Relaxed structures: SnSi5C6

One point defect at a time was put into SnSi5C6: C vacancy (site 1 of 6); Si vacancy (site 1 of 5); Sn vacancy. The perfect cell has 48 atoms. Its lattice was held, and the atoms relaxed.

A neutral C vacancy (site 1 of 6) in SnSi5C6 (P3m1), 48-atom cell, relaxed in PBEsol (VASP):
{"group": "P3m1", "cell": {"a": 6.318, "c": 15.584}, "sites": [["C", "1a", 0, 0, 0.3659], ["C", "1b", "1/3", "2/3", 0.2047], ["C", "1b", "1/3", "2/3", 0.5233], ["C", "1c", "2/3", "1/3", 0.0455], ["C", "1c", "2/3", "1/3", 0.7263], ["C", "3d", 0.1665, 0.3331, 0.7277], ["C", "3d", 0.1666, 0.3331, 0.0439], ["C", "3d", 0.3329, 0.1665, 0.205], ["C", "3d", 0.3333, 0.1666, 0.5261], ["C", "3d", 0.5004, 0.0007, 0.3653], ["C", "3d", 0.5019, 0.0039, 0.885], ["Si", "1a", 0, 0, 0.4876], ["Si", "1a", 0, 0, 0], ["Si", "1b", "1/3", "2/3", 0.3261], ["Si", "1c", "2/3", "1/3", 0.1666], ["Si", "1c", "2/3", "1/3", 0.8441], ["Si", "3d", 0.0003, 0.5002, 0.4869], ["Si", "3d", 0.1658, 0.3316, 0.1654], ["Si", "3d", 0.1749, 0.3497, 0.8445], ["Si", "3d", 0.3334, 0.1667, 0.3261], ["Si", "3d", 0.5, 0, 0.0063], ["Sn", "1b", "1/3", "2/3", 0.6654], ["Sn", "3d", 0.3332, 0.1666, 0.6666]]}

A neutral Si vacancy (site 1 of 5) in SnSi5C6 (P3m1), 48-atom cell, spin-polarized, relaxed in PBEsol (VASP):
{"group": "P3m1", "cell": {"a": 6.318, "c": 15.584}, "sites": [["C", "1a", 0, 0, 0.0401], ["C", "1a", 0, 0, 0.7345], ["C", "1b", "1/3", "2/3", 0.3648], ["C", "1b", "1/3", "2/3", 0.8832], ["C", "1c", "2/3", "1/3", 0.2057], ["C", "1c", "2/3", "1/3", 0.5251], ["C", "3d", 0.0025, 0.5013, 0.0472], ["C", "3d", 0.0027, 0.5014, 0.7225], ["C", "3d", 0.166, 0.3319, 0.2055], ["C", "3d", 0.167, 0.3339, 0.5243], ["C", "3d", 0.3337, 0.1669, 0.3655], ["C", "3d", 0.3999, 0.1999, 0.8883], ["Si", "1a", 0, 0, 0.165], ["Si", "1b", "1/3", "2/3", 0.0063], ["Si", "1b", "1/3", "2/3", 0.487], ["Si", "1c", "2/3", "1/3", 0.3268], ["Si", "3d", 0.001, 0.5005, 0.1675], ["Si", "3d", 0.0068, 0.5034, 0.8387], ["Si", "3d", 0.1663, 0.3325, 0.3269], ["Si", "3d", 0.3328, 0.1664, 0.4871], ["Si", "3d", 0.3409, 0.1704, 0.0066], ["Sn", "1c", "2/3", "1/3", 0.6649], ["Sn", "3d", 0.1616, 0.3232, 0.6657]]}
